Relaxed structures: Ti4NbN5

Films of Ti4NbN5 with (001) faces were cut to different thicknesses. Each has the bulk's composition, and bare surfaces. Indices refer to the conventional cell of the ordered crystal (Immm). On the cubic axes of the simpler crystal in which Ti and Nb aren't told apart, (001) is of the type {110}. The in-plane lattice was held at the bulk's, and all atoms relaxed.

The (001) surface of Ti4NbN5 (Immm), 7.6 Å film, relaxed in PBE (VASP):
10
Lattice="4.2896 0 0 0 3.0269 0 0 0 19.1131" pbc="T T F"
N 0 1.513 6.551
Ti 2.145 1.513 6.69
Ti 0 0 7.868
N 2.145 0 7.959
N 0 1.513 9.557
Nb 2.145 1.513 9.557
Ti 0 0 11.245
N 2.145 0 11.154
Ti 2.145 1.513 12.423
N 0 1.513 12.562

The (001) surface of Ti4NbN5 (Immm), 15.2 Å film, relaxed in PBE (VASP):
20
Lattice="4.2896 0 0 0 3.0269 0 0 0 26.6994" pbc="T T F"
N 0 1.513 6.548
Ti 2.145 1.513 6.682
Ti 0 0 7.89
N 2.145 0 7.936
Nb 2.145 1.513 9.532
N 0 1.513 9.556
Ti 0 0 11.128
N 2.145 0 11.107
N 0 1.513 12.59
Ti 2.145 1.513 12.646
Ti 0 0 14.053
N 2.145 0 14.109
N 0 1.513 15.592
Ti 2.145 1.513 15.572
N 2.145 0 17.143
Nb 0 0 17.167
N 0 1.513 18.764
Ti 2.145 1.513 18.809
Ti 0 0 20.018
N 2.145 0 20.151

The (001) surface of Ti4NbN5 (Immm), 22.8 Å film, relaxed in PBE (VASP):
30
Lattice="4.2896 0 0 0 3.0269 0 0 0 34.2858" pbc="T T F"
N 0 1.513 6.546
Ti 2.145 1.513 6.677
Ti 0 0 7.893
N 2.145 0 7.928
Nb 2.145 1.513 9.52
N 0 1.513 9.555
Ti 0 0 11.126
N 2.145 0 11.097
N 0 1.513 12.588
Ti 2.145 1.513 12.63
Ti 0 0 14.06
N 2.145 0 14.108
N 0 1.513 15.552
Ti 2.145 1.513 15.603
Nb 0 0 17.143
N 2.145 0 17.143
N 0 1.513 18.734
Ti 2.145 1.513 18.683
Ti 0 0 20.226
N 2.145 0 20.178
N 0 1.513 21.698
Ti 2.145 1.513 21.656
Ti 0 0 23.16
N 2.145 0 23.189
N 0 1.513 24.73
Nb 2.145 1.513 24.766
Ti 0 0 26.393
N 2.145 0 26.357
Ti 2.145 1.513 27.609
N 0 1.513 27.74
